Relaxed structures: NbV2Rh3

In NbV2Rh3, every Rh atom was replaced by Pd or Au. Each began in the structure of NbV2Rh3, and the atoms and the lattice relaxed within its symmetry.

NbV2Rh3 (P4/mmm), relaxed in PBEsol (our DFT code):
{"group": "P4/mmm", "cell": {"a": 2.752, "c": 11.002}, "sites": [["Nb", "1a", 0, 0, 0], ["Rh", "1d", 0.5, 0.5, 0.5], ["Rh", "2h", 0.5, 0.5, 0.1841], ["V", "2g", 0, 0, 0.338]]}

NbV2Rh3 (P4/mmm), relaxed in rVV10 (VASP):
{"group": "P4/mmm", "cell": {"a": 2.809, "c": 11.191}, "sites": [["Nb", "1a", 0, 0, 0], ["Rh", "1d", 0.5, 0.5, 0.5], ["Rh", "2h", 0.5, 0.5, 0.184], ["V", "2g", 0, 0, 0.3382]]}

NbV2Rh3 (P4/mmm), relaxed in SCAN (VASP):
{"group": "P4/mmm", "cell": {"a": 2.769, "c": 10.947}, "sites": [["Nb", "1a", 0, 0, 0], ["Rh", "1d", 0.5, 0.5, 0.5], ["Rh", "2h", 0.5, 0.5, 0.1848], ["V", "2g", 0, 0, 0.3385]]}

NbV2Pd3 (P4/mmm), relaxed in PBEsol (our DFT code):
{"group": "P4/mmm", "cell": {"a": 2.695, "c": 11.841}, "sites": [["Nb", "1a", 0, 0, 0], ["Pd", "1d", 0.5, 0.5, 0.5], ["Pd", "2h", 0.5, 0.5, 0.1795], ["V", "2g", 0, 0, 0.338]]}

NbV2Pd3 (P4/mmm), relaxed in rVV10 (VASP):
{"group": "P4/mmm", "cell": {"a": 2.753, "c": 12.069}, "sites": [["Nb", "1a", 0, 0, 0], ["Pd", "1d", 0.5, 0.5, 0.5], ["Pd", "2h", 0.5, 0.5, 0.1795], ["V", "2g", 0, 0, 0.3381]]}

NbV2Pd3 (P4/mmm), relaxed in SCAN (VASP):
{"group": "P4/mmm", "cell": {"a": 2.696, "c": 11.896}, "sites": [["Nb", "1a", 0, 0, 0], ["Pd", "1d", 0.5, 0.5, 0.5], ["Pd", "2h", 0.5, 0.5, 0.179], ["V", "2g", 0, 0, 0.3371]]}

NbV2Au3 (P4/mmm), relaxed in PBEsol (our DFT code):
{"group": "P4/mmm", "cell": {"a": 2.754, "c": 12.312}, "sites": [["Au", "1d", 0.5, 0.5, 0.5], ["Au", "2h", 0.5, 0.5, 0.1791], ["Nb", "1a", 0, 0, 0], ["V", "2g", 0, 0, 0.3391]]}

NbV2Au3 (P4/mmm), relaxed in rVV10 (VASP):
{"group": "P4/mmm", "cell": {"a": 2.84, "c": 12.416}, "sites": [["Au", "1d", 0.5, 0.5, 0.5], ["Au", "2h", 0.5, 0.5, 0.1793], ["Nb", "1a", 0, 0, 0], ["V", "2g", 0, 0, 0.3391]]}

NbV2Au3 (P4/mmm), relaxed in SCAN (VASP):
{"group": "P4/mmm", "cell": {"a": 2.773, "c": 12.12}, "sites": [["Au", "1d", 0.5, 0.5, 0.5], ["Au", "2h", 0.5, 0.5, 0.1797], ["Nb", "1a", 0, 0, 0], ["V", "2g", 0, 0, 0.3393]]}

NbV2Au3 (P4/mmm), held on the lattice of NbV2Rh3, relaxed in r2SCAN (our DFT code):
{"group": "P4/mmm", "cell": {"a": 2.773, "c": 11.03}, "sites": [["Au", "1d", 0.5, 0.5, 0.5], ["Au", "2h", 0.5, 0.5, 0.1796], ["Nb", "1a", 0, 0, 0], ["V", "2g", 0, 0, 0.3392]]}

NbV2Au3 (P4/mmm), held on the lattice of NbV2Rh3, relaxed in PBEsol (our DFT code):
{"group": "P4/mmm", "cell": {"a": 2.752, "c": 11.002}, "sites": [["Au", "1d", 0.5, 0.5, 0.5], ["Au", "2h", 0.5, 0.5, 0.1797], ["Nb", "1a", 0, 0, 0], ["V", "2g", 0, 0, 0.3393]]}

NbV2Au3 (P4/mmm), held on the lattice of NbV2Rh3, relaxed in rVV10 (VASP):
{"group": "P4/mmm", "cell": {"a": 2.809, "c": 11.191}, "sites": [["Au", "1d", 0.5, 0.5, 0.5], ["Au", "2h", 0.5, 0.5, 0.1798], ["Nb", "1a", 0, 0, 0], ["V", "2g", 0, 0, 0.3392]]}

NbV2Au3 (P4/mmm), held on the lattice of NbV2Rh3, relaxed in SCAN (VASP):
{"group": "P4/mmm", "cell": {"a": 2.768, "c": 10.959}, "sites": [["Au", "1d", 0.5, 0.5, 0.5], ["Au", "2h", 0.5, 0.5, 0.1792], ["Nb", "1a", 0, 0, 0], ["V", "2g", 0, 0, 0.3396]]}
